Computed properties of Pb5Sn3 (R3m)

This crystal was built from Ge5Si3 (R3m; itself made from Ge by substitution) by replacing Si by Sn, then replacing Ge by Pb.

r2SCAN: meta-GGA DFT, gave the structure
HSE06: hybrid DFT, relaxed for itself
PBEsol: plane-wave DFT, relaxed for itself
SevenNet-l3i5: machine-learned potential, relaxed for itself

Computing times, on virtual CPUs of a shared AMD EPYC server
Method | k-points | One run
r2SCAN | 8×8×8 | 2.8 min on 1 CPU
PBEsol | 8×8×8 | 1.7 min on 1 CPU
r2SCAN+rVV10 | 8×8×8 | 1.8 min on 1 CPU
HSE06 | 7×7×7 | 70 s on 16 CPUs
SevenNet-l3i5 | n/a | under 1 s on 1 CPU
One run is the wall time to compute the 8-atom cell from scratch, at fixed geometry with those k-points, plus any analysis of its bands, orbitals and charges, which differs between methods.

A machine-learned potential finds that this structure, once disturbed, distorts and gains at least 47 meV per atom. HSE06 tends to make a metal's bands too wide and its moments too large, so a GGA is often nearer to measurement. The density of states is a broadened average over interpolated bands, and can be 20% or more from the value at the Fermi level itself.

Property | r2SCAN | HSE06 | PBEsol | SevenNet-l3i5
Formation energy (eV/atom) | 0.132 | 0.179 | 0.218 | 0.150
Volume per atom (Å³) | 39.55 | 39.32 | 38.91 | 42.23
Bulk modulus (GPa) | n/a | 33 | 33 | 29
Density of states at E_F (states/eV per atom) | 0.18 | 0.16 | 0.21 | n/a
Shear modulus (GPa) | n/a | 15 | 14 | 3
Debye temperature from elasticity (K) | n/a | 140 | 134 | 60
Highest phonon at Γ (cm⁻¹) | 147 | 149 | 144 | 131

It has no band gap in r2SCAN, and the states at the Fermi level are mainly Pb p and Sn p. It has none in HSE06 either.

At 0 K, r2SCAN finds no imaginary vibration at the zone centre, though SevenNet-l3i5 finds a vibration that is very soft or unstable. In r2SCAN it is unstable against its elements.

The crystal is trigonal, R3m (No. 160, hexagonal axes), with a = 4.815 Å, c = 47.262 Å. Its sites are Sn 3a (0, 0, 0.0002), 3a (0, 0, 0.4377), 3a (0, 0, 0.1869); Pb 3a (0, 0, 0.6872), 3a (0, 0, 0.7510), 3a (0, 0, 0.4999), 3a (0, 0, 0.2487), 3a (0, 0, 0.9384).